Relaxed structures: YRuIn5

One point defect at a time was put into YRuIn5: Y vacancy; Ru vacancy; Y interstitial. The perfect cell has 28 atoms. Its lattice was held, and the atoms relaxed.

A neutral Y vacancy in YRuIn5 (P4/mmm), 28-atom cell, relaxed in r2SCAN (VASP):
{"group": "I4/mmm", "cell": {"a": 9.232, "c": 15.057}, "sites": [["In", "8h", 0.2431, 0.2431, 0], ["In", "16n", 0, 0.2421, 0.1491], ["In", "16n", 0, 0.2531, 0.3487], ["Ru", "4d", 0, 0.5, 0.25], ["Ru", "4e", 0, 0, 0.2563], ["Y", "2b", 0, 0, 0.5], ["Y", "4c", 0, 0.5, 0]]}

A neutral Y vacancy in YRuIn5 (P4/mmm), 28-atom cell, relaxed in PBEsol (VASP):
{"group": "I4/mmm", "cell": {"a": 9.153, "c": 14.905}, "sites": [["In", "8h", 0.2436, 0.2436, 0], ["In", "16n", 0, 0.2425, 0.1487], ["In", "16n", 0, 0.2528, 0.3497], ["Ru", "4d", 0, 0.5, 0.25], ["Ru", "4e", 0, 0, 0.256], ["Y", "2b", 0, 0, 0.5], ["Y", "4c", 0, 0.5, 0]]}

A neutral Ru vacancy in YRuIn5 (P4/mmm), 28-atom cell, relaxed in r2SCAN (VASP):
{"group": "I4/mmm", "cell": {"a": 9.232, "c": 15.057}, "sites": [["In", "8f", 0.25, 0.25, 0.25], ["In", "16n", 0, 0.2456, 0.0974], ["In", "16n", 0, 0.2498, 0.4013], ["Ru", "2b", 0, 0, 0.5], ["Ru", "4c", 0, 0.5, 0], ["Y", "4d", 0, 0.5, 0.25], ["Y", "4e", 0, 0, 0.2495]]}

A neutral Ru vacancy in YRuIn5 (P4/mmm), 28-atom cell, relaxed in PBEsol (VASP):
{"group": "I4/mmm", "cell": {"a": 9.153, "c": 14.905}, "sites": [["In", "8f", 0.25, 0.25, 0.25], ["In", "16n", 0, 0.245, 0.0978], ["In", "16n", 0, 0.2501, 0.4007], ["Ru", "2b", 0, 0, 0.5], ["Ru", "4c", 0, 0.5, 0], ["Y", "4d", 0, 0.5, 0.25], ["Y", "4e", 0, 0, 0.2501]]}

A neutral Y interstitial in YRuIn5 (P4/mmm), 28-atom cell, relaxed in r2SCAN (VASP):
{"group": "I4/mmm", "cell": {"a": 9.232, "c": 15.057}, "sites": [["In", "4d", 0, 0.5, 0.25], ["In", "4e", 0, 0, 0.2595], ["In", "16n", 0, 0.2406, 0.0977], ["In", "16n", 0, 0.2828, 0.3969], ["Ru", "8h", 0.2448, 0.2448, 0.5], ["Y", "2b", 0, 0, 0.5], ["Y", "8f", 0.25, 0.25, 0.25]]}

A neutral Y interstitial in YRuIn5 (P4/mmm), 28-atom cell, relaxed in PBEsol (VASP):
{"group": "I4/mmm", "cell": {"a": 9.153, "c": 14.905}, "sites": [["In", "4d", 0, 0.5, 0.25], ["In", "4e", 0, 0, 0.2606], ["In", "16n", 0, 0.2404, 0.0984], ["In", "16n", 0, 0.2829, 0.3964], ["Ru", "8h", 0.2447, 0.2447, 0.5], ["Y", "2b", 0, 0, 0.5], ["Y", "8f", 0.25, 0.25, 0.25]]}
